Hexagonal Hf2ZrW3N6 from first principles

This crystal was modelled from ZrMoN2 (P-6m2; itself made from NbN by substitution) by replacing 66.7% of the Zr by Hf in an ordered pattern, then replacing Mo by W.

Method
We optimised the atoms and lattice with plane-wave r2SCAN in VASP, keeping the symmetry. We then ran the hybrid HSE06 (VASP) on the result. For comparison we relaxed it with PBEsol (Quantum ESPRESSO).

Computing times, on virtual CPUs of a shared AMD EPYC server
Method | k-points | One run
r2SCAN (VASP) | 8×8×6 | not given
r2SCAN (GPAW) | 8×8×6 | 8.2 min on 8 CPUs
PBEsol (Quantum ESPRESSO) | 8×8×6 | not given
MS-B86bl (VASP) | 8×8×6 | not given
TPSS (VASP) | 8×8×6 | not given
HSE06 (VASP) | 8×8×6 | not given
HSEsol (VASP) | 8×8×6 | not given
One run is the wall time to compute the 12-atom cell from scratch, at fixed geometry with those k-points, plus any analysis of its bands, orbitals and charges, which differs between methods. HSE06 (VASP) takes its exact exchange from every second k-point along each axis. HSEsol (VASP) takes its exact exchange from every second k-point along each axis.

HSE06 tends to make a metal's bands too wide and its moments too large, so a GGA is often nearer to measurement. The density of states is a broadened average over interpolated bands, and can be 20% or more from the value at the Fermi level itself.

Structure
The crystal is hexagonal (P-62m). Its primitive cell in extended XYZ format, in Å:
12
Lattice="4.4082 -2.545 0 -4.4082 -2.545 0 0 0 -5.8975" pbc="T T T"
N 0.013 -3.386 -1.328
N -1.469 -0.864 -1.328
N 1.456 -0.841 -1.328
N 0.013 -3.386 -4.57
N -1.469 -0.864 -4.57
N 1.456 -0.841 -4.57
Hf -2.939 -1.697 -2.949
Hf 0 -1.697 -2.949
Zr 2.939 -1.697 -2.949
W -2.939 -1.697 0
W 0 -1.697 0
W 2.939 -1.697 0

Stability
At 0 K, the machine-learned potential PET-OMat-S finds no imaginary vibration in a supercell of 48 atoms.

Properties
Formation energy (eV/atom): r2SCAN gives −1.058, PBEsol gives −1.101
Volume per atom (Å³): r2SCAN gives 11.03, PBEsol gives 10.84
Density of states within 0.4 eV of E_F (states/eV per atom): r2SCAN gives 0.16, HSE06 gives 0.10, PBEsol gives 0.21

It has no band gap in r2SCAN, and the states at the Fermi level are mainly W d and Hf d. It has none in HSE06 or HSEsol either. Local-orbital LDA in the program SIESTA disagrees on the formation energy, giving −1.525 eV/atom. MS-B86bl in the program VASP disagrees on the formation energy, giving −0.739 eV/atom.